Relaxed structures: ZrWGe2Si2

Superlattices of ZrWGe2Si2 and ZrMoGe2Si2 were built with (010) interfaces. Each has n planes of W and then n of Mo, and n was varied. Indices refer to the conventional cell of the ordered crystal (Amm2). On the tetragonal axes of the simpler crystal in which Zr and W aren't told apart, (010) is of the type {110}. Each stands free: its atoms and lattice relaxed, so the two kinds of layer share one in-plane lattice. The two pure crystals are given unstrained, in the same structure.

Zr2MoWGe4Si4 (Pmm2), 1 + 1 superlattice, relaxed in PBE:
{"group": "Pmm2", "cell": {"a": 4.741, "b": 4.762, "c": 8.459}, "sites": [["Ge", "1a", 0, 0, 0.331], ["Ge", "1b", 0, 0.5, 0.8306], ["Ge", "1c", 0.5, 0, 0.8319], ["Ge", "1d", 0.5, 0.5, 0.333], ["Mo", "1c", 0.5, 0, 0.5043], ["Si", "1a", 0, 0, 0.6651], ["Si", "1b", 0, 0.5, 0.1653], ["Si", "1c", 0.5, 0, 0.1653], ["Si", "1d", 0.5, 0.5, 0.6658], ["W", "1d", 0.5, 0.5, 0.0045], ["Zr", "1a", 0, 0, 0.0016], ["Zr", "1b", 0, 0.5, 0.5017]]}

Zr2MoWGe4Si4 (Pmc21), 2 + 2 superlattice, relaxed in PBE:
{"group": "Pmc2_1", "cell": {"a": 4.743, "b": 9.552, "c": 8.438}, "sites": [["Ge", "2a", 0, 0.1252, 0.6682], ["Ge", "2a", 0, 0.3752, 0.1678], ["Ge", "2b", 0.5, 0.1256, 0.1672], ["Ge", "2b", 0.5, 0.3756, 0.668], ["Mo", "2b", 0.5, 0.3746, 0.9958], ["Si", "2a", 0, 0.1252, 0.3363], ["Si", "2a", 0, 0.3751, 0.8362], ["Si", "2b", 0.5, 0.125, 0.8338], ["Si", "2b", 0.5, 0.375, 0.3346], ["W", "2b", 0.5, 0.1246, 0.4957], ["Zr", "2a", 0, 0.1245, 0.9982], ["Zr", "2a", 0, 0.3745, 0.4983]]}

ZrMoGe2Si2 (Amm2), relaxed in PBE:
{"group": "Amm2", "cell": {"a": 4.745, "b": 4.772, "c": 8.45}, "sites": [["Ge", "2a", 0, 0, 0.668], ["Ge", "2b", 0.5, 0, 0.168], ["Mo", "2b", 0.5, 0, 0.4959], ["Si", "2a", 0, 0, 0.3359], ["Si", "2b", 0.5, 0, 0.834], ["Zr", "2a", 0, 0, 0.9982]]}
